DyMn9Ge2 (I41/amd)

The starting structure is that of CeNi9Si2 (I41/amd), with Ce replaced by Dy, Ni replaced by Mn, and Si replaced by Ge.

Method
VASP relaxed the atoms and the lattice in PBE, with PBE PAW potentials (Mn_pv, Ge_d, Dy_3), a 520 eV cutoff, Gaussian smearing of 0.1 eV and 5×5×5 k-points along the computed cell's own vectors. The spins are collinear and spin–orbit coupling is left out, so no moment has an orbital part. An atom's moment is the part within a sphere round it, so the atoms' moments needn't add up to the cell's. In a test, such moments on V to Ni lay typically 0.2 to 0.4 μB from measured ordered moments.

Computing times, on virtual CPUs of a shared server
Method | k-points | Work | Runs | Total CPU time
PBE (VASP) | 5×5×5 | 1 cell of 24 atoms, relaxed | 3 | 3.9 h
A total includes any relaxation, mostly from another method's geometry, and further runs for band edges, spin states, other properties or references, whose cells and meshes can differ.

The 4f electrons of Dy are frozen in the core, as in Dy³⁺, so no computed moment includes theirs. By Hund's rules the free ion has 10 μB, from spin and orbit together, and a crystal's field can lower that. The PBE formation energy is against the pure elements, each relaxed by the same method, and has no fitted corrections. In a test on known compounds, such values lay typically 0.05 eV per atom from measured enthalpies, and over 0.18 in one case of ten. It doesn't show whether the crystal is stable against other compounds.

Structure
The crystal is tetragonal (I41/amd). Its 24-atom cell in fractional coordinates:
a, b, c = 7.709, 7.709, 7.709 Å; α, β, γ = 99.82°, 99.82°, 131.21°
Mn 0 0 0
Mn 0.75 0.25 0.5
Mn 0.4228 0.2566 0.5864
Mn 0.4228 0.8364 0.1661
Mn 0.0066 0.6728 0.0864
Mn 0.0066 0.9202 0.3339
Mn 0.6702 0.2566 0.8339
Mn 0.6702 0.8364 0.4136
Mn 0.5864 0.6728 0.6661
Mn 0.5864 0.9202 0.9136
Mn 0.3272 0.9934 0.9136
Mn 0.3272 0.4136 0.3339
Mn 0.7434 0.5772 0.4136
Mn 0.7434 0.3298 0.1661
Mn 0.0798 0.9934 0.6661
Mn 0.0798 0.4136 0.0864
Mn 0.1636 0.5772 0.8339
Mn 0.1636 0.3298 0.5864
Ge 0.375 0.125 0.25
Ge 0.875 0.625 0.75
Ge 0.875 0.125 0.25
Ge 0.875 0.125 0.75
Dy 0.25 0.75 0.5
Dy 0.5 0.5 0

Spin moments in μB, without the 4f electrons of Dy, in the same order of atoms:
PBE: 2.50 2.50 0.74 0.74 0.74 0.74 0.74 0.74 0.74 0.74 0.74 0.74 0.74 0.74 0.74 0.74 0.74 0.74 −0.05 −0.05 −0.05 −0.05 −0.10 −0.10

Results
Net spin moment of the 24-atom cell, without the 4f electrons of Dy: PBE gives 16.67 μB
Formation energy: PBE gives −0.026 eV/atom
Volume: PBE gives 13.08 Å³ per atom

In PBE the state given has parallel spins, and no gap or one of under 0.1 eV. Its spins started with sizes of 4 μB on Mn. The crystal was relaxed from a start with parallel spins. No other order was tried, so the true one is left open. The relaxation kept the symmetry of the atoms and their starting spins. Any distortions of under 0.02 Å were then averaged out.